Relaxed structures: ScCu5

In ScCu5, a fraction x of the Cu atoms was replaced by Ag. Every composition used one cell of 6 atoms with 5 of these sites, and the atoms and the lattice relaxed.

ScCu5 (F-43m), relaxed in PBEsol (Quantum ESPRESSO):
{"group": "F-43m", "cell": {"a": 6.767}, "sites": [["Cu", "4c", 0.25, 0.25, 0.25], ["Cu", "16e", 0.1244, 0.1244, 0.6244], ["Sc", "4a", 0, 0, 0]]}

ScCu3Ag2 (R3m), relaxed in PBEsol (Quantum ESPRESSO):
{"group": "R3m", "cell": {"a": 4.915, "c": 12.621}, "sites": [["Ag", "3a", 0, 0, 0.2448], ["Ag", "3a", 0, 0, 0.6256], ["Cu", "9b", 0.001, 0.5005, 0.1258], ["Sc", "3a", 0, 0, 0.0022]]}

ScCu2Ag3 (Imm2), relaxed in PBEsol (Quantum ESPRESSO):
{"group": "Imm2", "cell": {"a": 4.957, "b": 5.348, "c": 7.14}, "sites": [["Ag", "2b", 0, 0.5, 0.755], ["Ag", "4d", 0, 0.2499, 0.3746], ["Cu", "4c", 0.2495, 0, 0.6236], ["Sc", "2a", 0, 0, 0.9985]]}

ScCuAg4 (R3m), unstable to distortion according to a learned potential, relaxed in PBEsol (Quantum ESPRESSO):
{"group": "R3m", "cell": {"a": 5.364, "c": 12.211}, "sites": [["Ag", "3a", 0, 0, 0.7506], ["Ag", "9b", 0.1669, 0.3339, 0.2084], ["Cu", "3a", 0, 0, 0.3755], ["Sc", "3a", 0, 0, 0.9988]]}

ScAg5 (F-43m), unstable to distortion according to a learned potential, relaxed in PBEsol (Quantum ESPRESSO):
{"group": "F-43m", "cell": {"a": 7.573}, "sites": [["Ag", "4c", 0.25, 0.25, 0.25], ["Ag", "16e", 0.1248, 0.1248, 0.6248], ["Sc", "4a", 0, 0, 0]]}
